Rb3Ag2AuC6N6 (P-1)

Rb3Ag2AuC6N6 was derived from KAuC2N2 (R-3) by replacing K by Rb, then replacing 66.7% of the Au by Ag in an ordered pattern.

How was it computed?
We optimised the atoms and lattice with plane-wave PBE in VASP, keeping the symmetry. We then ran the hybrid HSE06@PBE (GPAW) on the result. For comparison we relaxed it with the machine-learned potential PET-OMat-S.

Computing times, on virtual CPUs of a shared server
Method | k-points | One run
PBE (VASP) | 3×3×3 | not given
HSE06@PBE (GPAW) | 2×2×2 | 5.8 min on 8 CPUs
PET-OMat-S | n/a | under 1 s on 1 CPU
One run is the wall time to compute the 18-atom cell from scratch, at fixed geometry with those k-points, plus any analysis of its bands, orbitals and charges, which differs between methods.

The formation energy's elemental references include diamond-cubic C.

What does the calculation predict?
Property | Method and value
Band gap (eV) | PBE gives 3.26, HSE06@PBE gives 4.54
Formation energy (eV/atom) | PBE gives −0.098, PET-OMat-S gives −0.134
Volume per atom (Å³) | PBE gives 27.49, PET-OMat-S gives 27.67
Bulk modulus (GPa) | PET-OMat-S gives 10

In PBE the gap is direct; the valence edge is mainly Ag d and Ag s; the conduction edge is mainly N p and Ag p.

What is known of its stability?
At 0 K, PET-OMat-S finds a vibration that is very soft or unstable.

Where are the atoms?
The crystal is triclinic (P-1). Its primitive cell in extended XYZ format, in Å:
18
Lattice="8.0052 -0.0221 -0.0334 4.0221 -6.9526 -0.0854 -3.9724 2.2392 -8.8661" pbc="T T T"
C 7.216 -2.373 -2.642
C 2.434 0.483 -2.622
C 2.372 -5.088 -2.652
C 0.839 -2.362 -6.343
C 5.621 -5.218 -6.363
C 5.682 0.353 -6.333
N 6.773 -2.372 -1.553
N 2.667 0.122 -1.528
N 2.565 -4.688 -1.564
N 1.282 -2.364 -7.432
N 5.388 -4.858 -7.457
N 5.49 -0.048 -7.421
Rb 0 0 0
Rb 4.006 -2.332 -0.297
Rb 4.049 -2.404 -8.687
Ag -1.986 1.12 -4.433
Ag 0.025 -2.357 -4.476
Au 2.016 1.109 -4.45